Crystal record: MgHg2O3 (Pmm2)

MgHg2O3 was modelled from MgZn2O3 (Pmm2; itself made from ZnO by substitution) by replacing Zn by Hg.

Our DFT code relaxed the cell in r2SCAN, with our DFT code's soft PAW datasets, plane waves to 500 eV, Gaussian smearing of 0.1 eV. That geometry also served for the hybrid HSE06 (our DFT code). A copy was also relaxed with PBEsol (our DFT code).

Computing times, on virtual CPUs of a shared AMD EPYC server
Method | k-points | One run
r2SCAN (our DFT code) | 8×3×6 | 89 s on 1 CPU
r2SCAN (VASP) | 8×3×6 | not given
PBEsol (our DFT code) | 8×3×6 | 60 s on 1 CPU
v2-sregTM (VASP) | 8×3×6 | not given
mBJ (VASP) | 8×3×6 | not given
r2SCAN0 (VASP) | 5×2×3 | not given
HSE06 (our DFT code) | 5×2×3 | 95 s on 1 CPU
One run is the wall time to compute the 12-atom cell from scratch, at fixed geometry with those k-points, plus any analysis of its bands, orbitals and charges, which differs between methods.

Spin-orbit coupling is left out of the properties listed below, though the crystal holds Hg.

The crystal is orthorhombic (Pmm2). Its primitive cell in POSCAR format:
MgHg2O3
1.0
3.4297 0 0
0 10.798 0
0 0 4.9581
O Mg Hg
6 2 4
Direct
0 0.8098 0.793
0.5 0 0.257
0 0.1902 0.793
0.5 0.3438 0.2162
0 0.5 0.8149
0.5 0.6562 0.2162
0 0.6581 0.0146
0 0.3419 0.0146
0.5 0.8257 0.471
0 0 0.9183
0.5 0.1743 0.471
0.5 0.5 0.5202

Mg has 4 O at 1.97 to 1.98 Å; Hg has 4 O at 2.15 to 2.40 Å.

Property | Method and value
Band gap (eV) | r2SCAN gives 0.16, HSE06 gives 0.89, PBEsol gives 0.00
Formation energy (eV/atom) | r2SCAN gives −1.087, PBEsol gives −1.017
Volume per atom (Å³) | r2SCAN gives 15.30, PBEsol gives 15.21
Bulk modulus (GPa) | PBEsol gives 94
Shear modulus (GPa) | PBEsol gives 9
Debye temperature from elasticity (K) | PBEsol gives 144

The r2SCAN gap is so narrow that the bands may be crossed or inverted. r2SCAN0 typically makes a semiconductor's gap 0.7 eV too wide. The hybrid r2SCAN0 in the program VASP disagrees on the band gap, giving 1.71 eV.

At 0 K, r2SCAN finds a vibration that is very soft or unstable, though PBEsol finds no imaginary vibration at the zone centre.